Triclinic ZnTlF6 from first principles

ZnTlF6 was derived from HgTlF6 (P-1) by replacing Hg by Zn.

How was it computed?
Structure relaxed by r2SCAN+D3(BJ) in a DFT program. Relaxed separately: the hybrid HSE06+D3(BJ) and rVV10.

Computing times, on virtual CPUs of a shared Intel Xeon server
Method | k-points | One run
r2SCAN+D3(BJ) | 9×8×7 | 3.5 min on 2 CPUs
rVV10 | 9×8×7 | 2.4 min on 2 CPUs
r2SCAN+D3(BJ)+SOC | 9×8×7 | 7.7 min on 2 CPUs
HSE06+D3(BJ) | 7×7×6 | 3 min on 4 CPUs
One run is the wall time to compute the 8-atom cell from scratch, at fixed geometry with those k-points, plus any analysis of its bands, orbitals and charges, which differs between methods.

To within 0.02 Å, the relaxed crystal has the higher symmetry R-3. In a test of crystals so near a higher symmetry, about one in twenty had stopped over 1 meV per atom short of its minimum. HSE06+D3(BJ): In tests on layered crystals, this functional made a layer's own lattice about 1% too small, and put the layers about 3% too close. HSE06+D3(BJ) tends to make a metal's bands too wide and its moments too large, so a GGA is often nearer to measurement. The density of states is a broadened average over interpolated bands, and can be 20% or more from the value at the Fermi level itself.

Where are the atoms?
The crystal is triclinic (P-1). Its primitive cell in POSCAR format:
ZnTlF6
1.0
5.1353 0.0849 -0.0137
2.4948 4.4886 0.1433
2.5595 1.3636 4.792
F Zn Tl
6 1 1
Direct
0.1224 0.4071 0.7373
0.8776 0.5929 0.2627
0.2668 0.8775 0.2627
0.7332 0.1225 0.7373
0.4071 0.7333 0.7373
0.5929 0.2667 0.2627
0.5 0.5 0.5
0 0 0

What is known of its stability?
At 0 K, r2SCAN+D3(BJ) finds no imaginary vibration at the zone centre.

What does the calculation predict?
Formation energy (eV/atom): r2SCAN+D3(BJ) gives −1.900, HSE06+D3(BJ) gives −1.653, rVV10 gives −1.789
Volume per atom (Å³): r2SCAN+D3(BJ) gives 13.57, HSE06+D3(BJ) gives 14.61, rVV10 gives 13.74
Bulk modulus (GPa): rVV10 gives 28
Density of states at E_F (states/eV per atom): r2SCAN+D3(BJ) gives 0.60, HSE06+D3(BJ) gives 0.33, rVV10 gives 1.02
Shear modulus (GPa): rVV10 gives 16
Highest phonon at Γ (cm⁻¹): r2SCAN+D3(BJ) gives 497, rVV10 gives 452

It has no band gap in r2SCAN+D3(BJ), and the states at the Fermi level are mainly F p. It has none in HSE06+D3(BJ) either.